Relaxed structures: Ta3Nb3C4N2

A uniaxial stress strained Ta3Nb3C4N2 along [001]. Positive strain is tensile. Indices refer to the conventional cell of the ordered crystal (Pm). The atoms and the rest of the lattice relaxed, so that the only stress is the imposed one.

Ta3Nb3C4N2 (Pm), relaxed in PBE (VASP):
{"group": "Pm", "cell": {"a": 5.39, "b": 2.963, "c": 9.035, "beta": 90.01}, "sites": [["C", "1a", 0.197, 0, 0.194], ["C", "1a", 0.207, 0, 0.8006], ["C", "1a", 0.6963, 0, 0.306], ["C", "1a", 0.7064, 0, 0.6995], ["N", "1a", 0.1051, 0, 0.4994], ["N", "1a", 0.6062, 0, 0.0007], ["Nb", "1a", 0.4897, 0, 0.5025], ["Nb", "1b", 0.4983, 0.5, 0.168], ["Nb", "1b", 0.9981, 0.5, 0.3319], ["Ta", "1a", 0.9884, 0, 0.9972], ["Ta", "1b", 0.0036, 0.5, 0.6668], ["Ta", "1b", 0.5038, 0.5, 0.8333]]}

Ta3Nb3C4N2 (Pm), +1.5% uniaxial strain along [001], relaxed in PBE (VASP):
{"group": "Pm", "cell": {"a": 5.355, "b": 2.956, "c": 9.17, "beta": 90.01}, "sites": [["C", "1a", 0.1952, 0, 0.1946], ["C", "1a", 0.2045, 0, 0.8007], ["C", "1a", 0.6947, 0, 0.3055], ["C", "1a", 0.704, 0, 0.6993], ["N", "1a", 0.106, 0, 0.4997], ["N", "1a", 0.6077, 0, 0.0004], ["Nb", "1a", 0.4927, 0, 0.5022], ["Nb", "1b", 0.4982, 0.5, 0.1673], ["Nb", "1b", 0.9981, 0.5, 0.3326], ["Ta", "1a", 0.9919, 0, 0.9976], ["Ta", "1b", 0.0034, 0.5, 0.6664], ["Ta", "1b", 0.5036, 0.5, 0.8337]]}

Ta3Nb3C4N2 (Pm), +3% uniaxial strain along [001], relaxed in PBE (VASP):
{"group": "Pm", "cell": {"a": 5.321, "b": 2.95, "c": 9.305, "beta": 90.01}, "sites": [["C", "1a", 0.1933, 0, 0.1949], ["C", "1a", 0.2023, 0, 0.8007], ["C", "1a", 0.6929, 0, 0.3053], ["C", "1a", 0.7018, 0, 0.6992], ["N", "1a", 0.107, 0, 0.4999], ["N", "1a", 0.6092, 0, 0.0002], ["Nb", "1a", 0.4955, 0, 0.502], ["Nb", "1b", 0.4981, 0.5, 0.1667], ["Nb", "1b", 0.998, 0.5, 0.3333], ["Ta", "1a", 0.9954, 0, 0.9978], ["Ta", "1b", 0.0031, 0.5, 0.6661], ["Ta", "1b", 0.5034, 0.5, 0.834]]}

Ta3Nb3C4N2 (Pm), +4.5% uniaxial strain along [001], relaxed in PBE (VASP):
{"group": "Pm", "cell": {"a": 5.286, "b": 2.944, "c": 9.441, "beta": 90.01}, "sites": [["C", "1a", 0.1914, 0, 0.1952], ["C", "1a", 0.2001, 0, 0.8008], ["C", "1a", 0.6913, 0, 0.305], ["C", "1a", 0.6997, 0, 0.699], ["N", "1a", 0.1079, 0, 0.5002], ["N", "1a", 0.6107, 0, 0.9999], ["Nb", "1a", 0.4982, 0, 0.5018], ["Nb", "1b", 0.4979, 0.5, 0.1662], ["Nb", "1b", 0.9978, 0.5, 0.3338], ["Ta", "1a", 0.9989, 0, 0.998], ["Ta", "1b", 0.0028, 0.5, 0.6658], ["Ta", "1b", 0.5032, 0.5, 0.8343]]}

Ta3Nb3C4N2 (Pm), +4.5% uniaxial strain along [001], relaxed in r2SCAN (VASP):
{"group": "Pm", "cell": {"a": 5.27, "b": 2.941, "c": 9.427, "beta": 90.01}, "sites": [["C", "1a", 0.1893, 0, 0.1941], ["C", "1a", 0.2018, 0, 0.8001], ["C", "1a", 0.6893, 0, 0.3058], ["C", "1a", 0.7014, 0, 0.6999], ["N", "1a", 0.1075, 0, 0.5003], ["N", "1a", 0.6118, 0, 0.9999], ["Nb", "1a", 0.4983, 0, 0.5029], ["Nb", "1b", 0.4967, 0.5, 0.166], ["Nb", "1b", 0.9965, 0.5, 0.3338], ["Ta", "1a", 0.9995, 0, 0.9968], ["Ta", "1b", 0.0036, 0.5, 0.666], ["Ta", "1b", 0.5042, 0.5, 0.8344]]}

Ta3Nb3C4N2 (Pm), +4.5% uniaxial strain along [001], other dimensions held, relaxed in PBE (VASP):
{"group": "Pm", "cell": {"a": 5.39, "b": 2.963, "c": 9.441, "beta": 90.01}, "sites": [["C", "1a", 0.1925, 0, 0.194], ["C", "1a", 0.2008, 0, 0.8021], ["C", "1a", 0.6924, 0, 0.3059], ["C", "1a", 0.7006, 0, 0.698], ["N", "1a", 0.1092, 0, 0.5004], ["N", "1a", 0.6115, 0, 0.9997], ["Nb", "1a", 0.4955, 0, 0.5016], ["Nb", "1b", 0.4982, 0.5, 0.1668], ["Nb", "1b", 0.9981, 0.5, 0.3332], ["Ta", "1a", 0.9951, 0, 0.9981], ["Ta", "1b", 0.003, 0.5, 0.6666], ["Ta", "1b", 0.5033, 0.5, 0.8336]]}
